Relaxed structures: GeO2

One point defect at a time was put into GeO2: O vacancy; Ge vacancy; O interstitial. The perfect cell has 24 atoms. Its lattice was held, and the atoms relaxed.

A neutral O vacancy in GeO2 (Pbcn), 24-atom cell, relaxed in PBEsol (Quantum ESPRESSO):
23
Lattice="-4.3281 0 -4.7933 4.3281 0 -4.7933 4.3281 -5.349 0" pbc="T T T"
Ge 2.14 -3.505 -8.388
Ge -0.002 -0.814 -8.389
O 5.318 -4.771 -7.552
O 1.134 -2.066 -7.556
O 3.144 -3.263 -6.81
O -1.051 -0.566 -6.798
Ge 4.334 -4.482 -6.019
Ge 2.135 -1.818 -5.969
O 5.458 -3.253 -5.155
O 1.145 -3.24 -5.169
O -3.277 -0.542 -5.168
O 0.931 -0.568 -5.123
O 7.631 -4.721 -4.415
O -1.186 -2.021 -4.397
O 3.177 -2.011 -4.428
Ge 2.417 -3.775 -3.737
Ge 0.08 -0.985 -3.51
O 5.244 -4.725 -2.837
O 1.188 -2.141 -2.762
O 3.181 -3.272 -1.994
O -1.017 -0.591 -2.028
Ge 4.331 -4.465 -1.187
Ge 2.162 -1.842 -1.233

A neutral Ge vacancy in GeO2 (Pbcn), 24-atom cell, spin-polarized, relaxed in PBEsol (Quantum ESPRESSO):
23
Lattice="-4.3281 0 -4.7933 4.3281 0 -4.7933 4.3281 -5.349 0" pbc="T T T"
Ge 2.12 -3.463 -8.499
Ge 0 -0.795 -8.388
O 5.385 -4.716 -7.568
O 1.168 -2.056 -7.602
O 3.128 -3.289 -6.811
O -0.98 -0.564 -6.841
Ge 4.312 -4.507 -6.015
Ge 2.164 -1.853 -5.992
O 1.2 -3.289 -5.172
O 5.398 -3.297 -5.197
O 0.973 -0.635 -5.226
O -3.348 -0.564 -5.142
O 3.281 -4.779 -4.4
O 7.6 -4.716 -4.415
O 3.16 -2.056 -4.382
O -1.042 -2.136 -4.342
Ge 0 -0.833 -3.595
Ge 2.208 -3.463 -3.485
O 5.376 -4.779 -2.79
O 1.042 -2.136 -2.848
O 3.258 -3.297 -1.993
O -0.973 -0.635 -1.964
Ge 4.344 -4.507 -1.175

A neutral O interstitial in GeO2 (Pbcn), 24-atom cell, relaxed in PBEsol (Quantum ESPRESSO):
25
Lattice="-4.3281 0 -4.7933 4.3281 0 -4.7933 4.3281 -5.349 0" pbc="T T T"
Ge -0.038 -0.921 -8.495
Ge 2.138 -3.524 -8.419
O 5.339 -4.738 -7.66
O 1.119 -2.086 -7.615
O 3.198 -3.168 -6.963
O -1.007 -0.658 -7.036
Ge 4.447 -4.426 -6.168
Ge 2.115 -1.833 -6.041
O 2.96 -4.843 -5.298
O 1.081 -3.215 -5.161
O 5.45 -3.247 -5.175
O -3.4 -0.632 -5.208
O 0.953 -0.57 -5.177
O 3.113 -2.129 -4.479
O 7.618 -4.735 -4.45
O -1.174 -2 -4.416
O 3.275 -4.687 -3.951
Ge 2.057 -3.375 -3.537
Ge 0.013 -0.864 -3.534
O 5.351 -4.754 -2.725
O 1.124 -2.039 -2.71
O 3.122 -3.221 -1.973
O -1.03 -0.601 -1.964
Ge 4.279 -4.462 -1.197
Ge 2.252 -1.706 -1.187
